Relaxed structures: TiSi

The outermost plane of Si on both faces of a (100) film of TiSi was replaced by C, Al or Cu. The film has 16 atoms in its cell. They relaxed, at the in-plane lattice that an earlier step gave it.

A (100) film of TiSi, about 13 Å thick, relaxed in PBEsol (VASP):
16
Lattice="3.6227 0 0 0 4.9642 0 0 0 24.9524" pbc="T T F"
Ti 0.906 0.576 6.83
Si 0.906 3.121 7.162
Si 2.717 1.811 7.934
Ti 2.717 4.363 8.761
Ti 0.906 1.852 9.728
Si 0.906 4.262 10.567
Si 2.717 0.735 11.15
Ti 2.717 3.136 11.994
Ti 0.906 0.654 12.958
Si 0.906 3.217 13.803
Si 2.717 1.78 14.386
Ti 2.717 4.334 15.224
Ti 0.906 1.881 16.191
Si 0.906 4.293 17.019
Si 2.717 0.639 17.791
Ti 2.717 3.058 18.122

A (100) film of TiSi, about 13 Å thick, with C for the outermost Si, relaxed in PBEsol (VASP):
16
Lattice="3.6227 0 0 0 4.9642 0 0 0 24.2928" pbc="T T F"
Ti 0.906 0.158 6.643
Si 2.717 1.889 7.363
C 0.906 3.229 7.431
Ti 2.717 4.331 8.505
Ti 0.906 1.898 9.26
Si 0.906 4.317 10.293
Si 2.717 0.828 10.784
Ti 2.717 3.206 11.681
Ti 0.906 0.724 12.611
Si 0.906 3.31 13.508
Si 2.717 1.835 14
Ti 2.717 4.381 15.033
Ti 0.906 1.849 15.788
C 2.717 0.747 16.862
Si 0.906 4.371 16.93
Ti 2.717 2.64 17.65

A (100) film of TiSi, about 13 Å thick, with Al for the outermost Si, relaxed in PBEsol (VASP):
16
Lattice="3.6227 0 0 0 4.9642 0 0 0 24.2928" pbc="T T F"
Ti 0.906 0.606 6.39
Al 0.906 3.127 6.652
Si 2.717 1.779 7.592
Ti 2.717 4.354 8.449
Ti 0.906 1.853 9.377
Si 0.906 4.259 10.224
Si 2.717 0.737 10.805
Ti 2.717 3.142 11.672
Ti 0.906 0.66 12.621
Si 0.906 3.22 13.488
Si 2.717 1.777 14.069
Ti 2.717 4.335 14.916
Ti 0.906 1.872 15.844
Si 0.906 4.261 16.701
Al 2.717 0.645 17.641
Ti 2.717 3.088 17.902

A (100) film of TiSi, about 13 Å thick, with Cu for the outermost Si, spin-polarized, relaxed in PBEsol (VASP):
16
Lattice="3.6227 0 0 0 4.9642 0 0 0 24.2928" pbc="T T F"
Ti 0.906 0.532 6.488
Cu 0.906 3.131 6.986
Si 2.717 1.835 7.557
Ti 2.717 4.382 8.406
Ti 0.906 1.847 9.384
Si 0.906 4.255 10.222
Si 2.717 0.739 10.806
Ti 2.717 3.136 11.673
Ti 0.906 0.654 12.62
Si 0.906 3.221 13.487
Si 2.717 1.773 14.071
Ti 2.717 4.329 14.909
Ti 0.906 1.9 15.887
Si 0.906 4.317 16.736
Cu 2.717 0.649 17.307
Ti 2.717 3.014 17.805
